Relaxed structures: AuGa

In AuGa, one Au atom in 16 was replaced by Ni or Pt. All runs used one cell of 32 atoms, in which the atoms and the lattice relaxed.

Ni substituting for Au in AuGa (Pnma), 1 in 16, relaxed in r2SCAN:
32
Lattice="-6.0317 0 -6.3745 6.1138 0 -6.3422 6.0727 -7.2059 0.0161" pbc="T T T"
Ga 5.125 -6.181 -12.131
Au 3.142 -4.504 -11.502
Au 0.082 -0.891 -10.735
Ga 1.996 -2.688 -10.005
Ga 4.271 -4.504 -9.153
Ga -1.927 -0.891 -9.065
Ga 4.145 -0.911 -9.048
Au 6.097 -6.272 -8.375
Au 6.097 -2.735 -8.375
Au 0.018 -2.696 -8.319
Au 3.027 -6.235 -7.569
Au 3.027 -2.773 -7.569
Au 9.175 -6.306 -7.511
Ga 7.219 -4.504 -6.829
Ga 1.137 -0.873 -6.839
Ga 1.02 -4.504 -6.662
Ga 5.035 -6.322 -5.916
Ga 5.035 -2.686 -5.916
Ga -0.988 -2.827 -5.789
Au 3.122 -4.504 -5.174
Au -2.967 -0.882 -5.17
Au 3.106 -0.919 -5.154
Au 6.133 -4.504 -4.378
Au 0.041 -0.911 -4.377
Ni 0.073 -4.504 -4.337
Ga 1.921 -6.227 -3.692
Ga 1.921 -2.781 -3.692
Ga 8.027 -6.319 -3.63
Ga 4.156 -4.504 -2.701
Au 6.05 -6.311 -1.944
Au 3.062 -2.701 -1.169
Ga 1.096 -0.928 -0.48

Ni substituting for Au in AuGa (Pnma), 1 in 16, relaxed in PBEsol:
32
Lattice="-6.0246 0 -6.341 6.111 0 -6.3131 6.0678 -7.1081 0.014" pbc="T T T"
Ga 5.126 -6.104 -12.07
Au 3.141 -4.443 -11.466
Au 0.103 -0.885 -10.663
Ga 2.009 -2.649 -9.951
Ga 4.249 -4.443 -9.114
Ga -1.929 -0.883 -9.024
Ga 4.139 -0.894 -9.01
Au 6.081 -6.189 -8.356
Au 6.081 -2.696 -8.356
Au 0.008 -2.671 -8.288
Au 3.011 -6.153 -7.516
Au 9.154 -6.22 -7.465
Au 3.011 -2.732 -7.516
Ga 7.201 -4.443 -6.802
Ga 1.128 -0.867 -6.802
Ga 1.028 -4.443 -6.612
Ga 5.05 -6.239 -5.899
Ga 5.05 -2.646 -5.899
Ga -0.985 -2.781 -5.757
Au 3.16 -4.443 -5.164
Au -2.946 -0.869 -5.162
Au 3.122 -0.908 -5.148
Ni 0.079 -4.443 -4.297
Au 6.144 -4.443 -4.341
Au 0.06 -0.892 -4.336
Ga 1.927 -6.134 -3.677
Ga 1.927 -2.751 -3.677
Ga 8.034 -6.236 -3.61
Ga 4.141 -4.443 -2.691
Au 6.033 -6.214 -1.947
Au 3.043 -2.666 -1.152
Ga 1.084 -0.91 -0.475

Ni substituting for Au in AuGa (Pnma), 1 in 16, relaxed in HSE06:
32
Lattice="-6.0897 0 -6.4321 6.1914 0 -6.4174 6.1406 -7.0743 0.0074" pbc="T T T"
Ga 5.187 -6.063 -12.272
Au 3.163 -4.421 -11.635
Au 0.102 -0.875 -10.832
Ga 2.035 -2.628 -10.082
Ga 4.317 -4.421 -9.279
Ga -1.939 -0.878 -9.175
Ga 4.201 -0.891 -9.168
Au 6.182 -6.16 -8.49
Au 6.182 -2.682 -8.49
Au 0.024 -2.657 -8.406
Au 9.284 -6.185 -7.598
Au 3.061 -6.121 -7.638
Au 3.061 -2.721 -7.638
Ga 7.299 -4.421 -6.902
Ga 1.155 -0.862 -6.887
Ga 1.063 -4.421 -6.688
Ga 5.119 -6.217 -6.021
Ga 5.119 -2.626 -6.021
Ga -1.005 -2.78 -5.855
Au 3.221 -4.421 -5.244
Au -2.981 -0.868 -5.232
Au 3.16 -0.9 -5.225
Ni 0.062 -4.421 -4.38
Au 6.217 -4.421 -4.421
Au 0.051 -0.893 -4.407
Ga 8.125 -6.214 -3.65
Ga 1.948 -6.094 -3.731
Ga 1.948 -2.749 -3.731
Ga 4.204 -4.421 -2.755
Au 6.114 -6.185 -1.974
Au 3.093 -2.658 -1.181
Ga 1.104 -0.907 -0.462

Pt substituting for Au in AuGa (Pnma), 1 in 16, relaxed in r2SCAN:
32
Lattice="-6.064 0 -6.3914 6.137 0 -6.3494 6.1005 -7.2314 0.021" pbc="T T T"
Ga 5.108 -6.29 -12.191
Au 3.131 -4.52 -11.545
Au 0.087 -0.938 -10.747
Ga 2.016 -2.708 -10.022
Ga 4.239 -4.52 -9.127
Ga -1.932 -0.907 -9.091
Ga 4.168 -0.901 -9.07
Au 6.12 -6.342 -8.351
Au 6.12 -2.697 -8.351
Au 0.016 -2.721 -8.337
Au 3.055 -6.288 -7.577
Au 3.055 -2.752 -7.577
Au 9.187 -6.334 -7.526
Ga 1.078 -4.52 -6.753
Ga 7.228 -4.52 -6.838
Ga 1.133 -0.905 -6.838
Ga 5.056 -6.33 -5.91
Ga 5.056 -2.71 -5.91
Ga -1.029 -2.749 -5.842
Au 3.155 -4.52 -5.189
Au -2.989 -0.882 -5.179
Au 3.111 -0.926 -5.158
Pt 0.056 -4.52 -4.373
Au 6.159 -4.52 -4.362
Au 0.05 -0.87 -4.376
Ga 1.939 -6.263 -3.679
Ga 1.939 -2.776 -3.679
Ga 8.081 -6.331 -3.63
Ga 4.156 -4.52 -2.697
Au 6.08 -6.318 -1.946
Au 3.05 -2.706 -1.177
Ga 1.097 -0.903 -0.467

Pt substituting for Au in AuGa (Pnma), 1 in 16, relaxed in PBEsol:
32
Lattice="-6.0458 0 -6.3575 6.1177 0 -6.3149 6.0817 -7.1523 0.0213" pbc="T T T"
Ga 5.097 -6.227 -12.129
Au 3.136 -4.47 -11.499
Au 0.105 -0.925 -10.672
Ga 2.022 -2.679 -9.966
Ga 4.21 -4.47 -9.074
Ga -1.935 -0.899 -9.044
Ga 4.147 -0.889 -9.023
Au 6.083 -6.273 -8.322
Au 0.001 -2.695 -8.309
Au 6.083 -2.667 -8.322
Au 9.14 -6.265 -7.471
Au 3.029 -6.222 -7.518
Au 3.029 -2.719 -7.518
Ga 7.195 -4.47 -6.802
Ga 1.118 -0.897 -6.801
Ga 1.07 -4.47 -6.714
Ga 5.053 -6.263 -5.879
Ga 5.053 -2.677 -5.879
Ga -1.02 -2.713 -5.814
Au 3.161 -4.47 -5.172
Au -2.964 -0.873 -5.17
Au 3.118 -0.915 -5.149
Pt 0.064 -4.47 -4.334
Au 6.155 -4.47 -4.323
Au 0.069 -0.863 -4.335
Ga 1.944 -6.197 -3.658
Ga 1.944 -2.743 -3.658
Ga 8.068 -6.261 -3.609
Ga 4.132 -4.47 -2.683
Au 6.047 -6.245 -1.952
Au 3.022 -2.676 -1.156
Ga 1.082 -0.891 -0.464

Pt substituting for Au in AuGa (Pnma), 1 in 16, relaxed in HSE06:
32
Lattice="-6.1325 0 -6.4625 6.2031 0 -6.417 6.1678 -7.0954 0.0227" pbc="T T T"
Ga 5.163 -6.172 -12.338
Au 3.159 -4.435 -11.683
Au 0.09 -0.926 -10.852
Ga 2.042 -2.659 -10.104
Ga 4.286 -4.435 -9.258
Ga -1.964 -0.897 -9.215
Ga 4.203 -0.877 -9.192
Au 6.179 -6.23 -8.453
Au 6.179 -2.639 -8.453
Au 0.008 -2.674 -8.435
Au 3.087 -6.162 -7.649
Au 9.282 -6.211 -7.592
Au 3.087 -2.708 -7.649
Ga 7.295 -4.435 -6.892
Ga 1.141 -0.894 -6.89
Ga 1.092 -4.435 -6.798
Ga 5.12 -6.214 -5.998
Ga 5.12 -2.655 -5.998
Ga -1.04 -2.697 -5.921
Au 3.199 -4.435 -5.252
Au -3.02 -0.867 -5.25
Au 3.148 -0.907 -5.227
Pt 0.059 -4.435 -4.415
Au 6.229 -4.435 -4.397
Au 0.055 -0.848 -4.412
Ga 1.961 -6.142 -3.697
Ga 1.961 -2.728 -3.697
Ga 8.174 -6.211 -3.642
Ga 4.195 -4.435 -2.749
Au 6.141 -6.196 -1.973
Au 3.079 -2.658 -1.175
Ga 1.106 -0.88 -0.451
